Cubic TiTaMnIr from first principles

The starting structure is a calculated one from the Alexandria database (agm001293557).

Method
We optimised the atoms and lattice with plane-wave PBEsol in our DFT code, keeping the symmetry. We then ran rMS-RPBEl (VASP) on the result. For comparison we relaxed it with the machine-learned potential SevenNet-l3i5.

Computing times, on virtual CPUs of a shared AMD EPYC server
Method | k-points | One run
PBEsol (our DFT code) | 11×11×11 | 44 s on 1 CPU
rMS-RPBEl (VASP) | 11×11×11 | not given
SevenNet-l3i5 | n/a | under 1 s on 1 CPU
One run is the wall time to compute the 4-atom cell from scratch, at fixed geometry with those k-points, plus any analysis of its bands, orbitals and charges, which differs between methods.

The formation energy's elemental references include antiferromagnetic fcc Mn. rMS-RPBEl is a regularised meta-GGA “made simple”, meant for molecules on metals. The density of states is a broadened average over interpolated bands, and can be 20% or more from the value at the Fermi level itself. Bulk TiTaMnIr was computed with parallel spins. At its relaxed geometry under PBEsol, one antiparallel start ends within 15 meV per magnetic atom, so the true order is left open.

Structure
The crystal is cubic (F-43m). Its primitive cell in POSCAR format:
TiTaMnIr
1.0
0 3.0623 3.0623
3.0623 0 3.0623
3.0623 3.0623 0
Ti Mn Ta Ir
1 1 1 1
Direct
0 0 0
0.75 0.75 0.75
0.5 0.5 0.5
0.25 0.25 0.25

Properties
Formation energy (eV/atom): PBEsol gives −0.485, SevenNet-l3i5 gives −0.583
Volume per atom (Å³): PBEsol gives 14.36, SevenNet-l3i5 gives 14.97
Bulk modulus (GPa): PBEsol gives 249, SevenNet-l3i5 gives 235
Density of states at E_F (states/eV per atom): PBEsol gives 1.14, rMS-RPBEl gives 0.84
Shear modulus (GPa): PBEsol gives 54, SevenNet-l3i5 gives 23
Debye temperature from elasticity (K): PBEsol gives 275, SevenNet-l3i5 gives 182
Highest phonon at Γ (cm⁻¹): PBEsol gives 243, SevenNet-l3i5 gives 177

It has no band gap in PBEsol, and the states at the Fermi level are mainly Mn d, Ti d and Ir d. r2SCAN in the program VASP has no result, as it failed a test of convergence. The hybrid HSE06 in our DFT code has no result, as its electronic state failed the program's own checks.

Stability
At 0 K, PBEsol finds no imaginary vibration at the zone centre.